Relaxed structures: WMoGe2Si2

The amount of Hf in WMoGe2Si2 was varied, by putting it in place of one W atom in cells of 36 and 24 atoms. In each cell the atoms and the lattice relaxed.

Hf substituting for W in WMoGe2Si2 (Amm2), 16.7% Hf, relaxed in PBE (Quantum ESPRESSO):
{"group": "Imm2", "cell": {"a": 9.321, "b": 13.997, "c": 8.121}, "sites": [["Ge", "2a", 0, 0, 0.0876], ["Ge", "2b", 0, 0.5, 0.5848], ["Ge", "4c", 0.2473, 0.5, 0.4152], ["Ge", "4d", 0, 0.1691, 0.5857], ["Ge", "4d", 0, 0.3342, 0.086], ["Ge", "8e", 0.2496, 0.1665, 0.4141], ["Hf", "2a", 0, 0, 0.7469], ["Mo", "4c", 0.2481, 0.5, 0.7533], ["Mo", "8e", 0.2487, 0.3326, 0.2545], ["Si", "2a", 0, 0, 0.4094], ["Si", "2b", 0, 0.5, 0.9127], ["Si", "4c", 0.2445, 0.5, 0.0848], ["Si", "4d", 0, 0.1707, 0.9149], ["Si", "4d", 0, 0.3331, 0.4137], ["Si", "8e", 0.2496, 0.3333, 0.5868], ["W", "2b", 0, 0.5, 0.2455], ["W", "4d", 0, 0.1688, 0.2459], ["W", "4d", 0, 0.3345, 0.7461]]}

Hf substituting for W in WMoGe2Si2 (Amm2), 25% Hf, relaxed in PBE (Quantum ESPRESSO):
24
Lattice="-4.6678 4.6735 0 4.6678 4.6735 0 0 0 -8.1538" pbc="T T T"
W 2.334 2.355 -8.12
W 2.334 6.992 -8.12
Si 0 2.337 -6.831
Ge -2.334 4.674 -6.836
Ge 2.334 4.674 -6.82
Si 0 7.01 -6.831
Si 2.334 2.393 -5.43
Ge 0.03 4.674 -5.434
Ge 4.637 4.674 -5.434
Si 2.334 6.954 -5.43
Mo 0 2.337 -4.114
Hf -2.334 4.674 -4.052
Mo 0 7.01 -4.114
W 2.334 4.674 -4.044
Ge 2.334 2.368 -2.725
Si 0.063 4.674 -2.723
Si 4.605 4.674 -2.723
Ge 2.334 6.979 -2.725
Ge 0 2.337 -1.329
Si -2.334 4.674 -1.292
Si 2.334 4.674 -1.331
Ge 0 7.01 -1.329
Mo 0.018 4.674 -0.03
Mo 4.65 4.674 -0.03
